Orthorhombic CoGeCrO4 from first principles

The starting structure is that of MnZnGeO4 (Pnma), with Zn replaced by Co, and Mn replaced by Cr.

VASP relaxed the atoms and the lattice in PBE+U, with PBE PAW potentials (O, Cr_pv, Co, Ge_d), a 520 eV cutoff, Gaussian smearing of 0.05 eV, U = 3.7 eV on Cr d, U = 3.32 eV on Co d and 2×4×5 k-points along the computed cell's own vectors. r2SCAN was run once at that geometry, with no U, from the same starting spins. Its potential for Cr has the 3p shell in the core. The spins are collinear and spin–orbit coupling is left out, so no moment has an orbital part. An atom's moment is the part within a sphere round it, so the atoms' moments needn't add up to the cell's. In a test, such moments on V to Ni lay typically 0.2 to 0.4 μB from measured ordered moments. In a test, a search of spin orders like the one below ended with antiparallel spins for three in four known antiferromagnets, and with parallel ones for seven in eight ferromagnets.

Computing times, on virtual CPUs of a shared server
Method | k-points | Work | Runs | Total CPU time
PBE+U (VASP) | 2×4×5 | 1 cell of 28 atoms, relaxed | 14 | 41 h
r2SCAN (VASP) | 2×4×5 | 1 cell of 28 atoms, fixed geometry | 1 | 3.2 h
A total includes any relaxation, mostly from another method's geometry, and further runs for band edges, spin states, other properties or references, whose cells and meshes can differ.

A machine-learned potential finds that the relaxed structure, once disturbed, distorts and gains about 17 meV per atom or more. The PBE+U formation energy is against the pure elements, each relaxed by the same method but with no U on Cr or Co. It includes the fitted corrections of Wang et al. (2021) that the Materials Project uses: −0.687 eV for each O, −1.999 eV for each Cr and −1.638 eV for each Co. In a test on known compounds, such values lay typically 0.05 eV per atom from measured enthalpies, and over 0.18 in one case of ten. It doesn't show whether the crystal is stable against other compounds.

Property | Method and value
Net spin moment of the 28-atom cell | PBE+U gives 0.00 μB, r2SCAN gives 0.00 μB
Formation energy | PBE+U gives −1.830 eV/atom
Volume | PBE+U gives 11.98 Å³ per atom

In PBE+U the state given has antiparallel spins that cancel, and a gap at the computed k-points. Its spins started with sizes of 4 μB on Cr and 4 μB on Co. The crystal was first relaxed from a start with parallel spins, and two other patterns of signs were then tried at that geometry. The lower lay 15 meV per atom of Co or Cr below the first state, so it was relaxed in its turn and is the one given. The first had parallel spins, with a net moment of 28.00 μB for this cell. An order that wasn't tried may lie lower. The relaxation kept the symmetry of the atoms and their starting spins. Any distortions of under 0.02 Å were then averaged out.

The crystal is orthorhombic (Pnma). Its 28-atom cell in JSON:
{"lattice_angstrom": [[10.5172, 0.0, 0.0], [0.0, 6.3767, 0.0], [0.0, 0.0, 5.0026]], "species": ["O", "O", "O", "O", "O", "O", "O", "O", "O", "O", "O", "O", "O", "O", "O", "O", "Cr", "Cr", "Cr", "Cr", "Co", "Co", "Co", "Co", "Ge", "Ge", "Ge", "Ge"], "fractional": [[0.1542, 0.5256, 0.7276], [0.6542, 0.9744, 0.7724], [0.8458, 0.0256, 0.2724], [0.3458, 0.4744, 0.2276], [0.8458, 0.4744, 0.2724], [0.3458, 0.0256, 0.2276], [0.1542, 0.9744, 0.7276], [0.6542, 0.5256, 0.7724], [0.0939, 0.75, 0.2099], [0.5939, 0.75, 0.2901], [0.9061, 0.25, 0.7901], [0.4061, 0.25, 0.7099], [0.4343, 0.75, 0.7714], [0.9343, 0.75, 0.7286], [0.5657, 0.25, 0.2286], [0.0657, 0.25, 0.2714], [0.2757, 0.75, 0.0142], [0.7757, 0.75, 0.4858], [0.7243, 0.25, 0.9858], [0.2243, 0.25, 0.5142], [0.0, 0.5, 0.0], [0.5, 0.0, 0.5], [0.0, 0.0, 0.0], [0.5, 0.5, 0.5], [0.0881, 0.75, 0.5656], [0.5881, 0.75, 0.9344], [0.9119, 0.25, 0.4344], [0.4119, 0.25, 0.0656]]}

Spin moments in μB, in the same order of atoms:
PBE+U: 0.04 −0.04 0.04 −0.04 0.04 −0.04 0.04 −0.04 0.05 −0.05 0.05 −0.05 −0.07 0.07 −0.07 0.07 3.72 −3.72 3.72 −3.72 2.72 −2.72 2.72 −2.72 −0.01 0.01 −0.01 0.01
r2SCAN: 0.05 −0.05 0.05 −0.05 0.05 −0.05 0.05 −0.05 0.06 −0.06 0.06 −0.06 −0.08 0.08 −0.08 0.08 3.64 −3.64 3.64 −3.64 2.61 −2.61 2.61 −2.61 −0.01 0.01 −0.01 0.01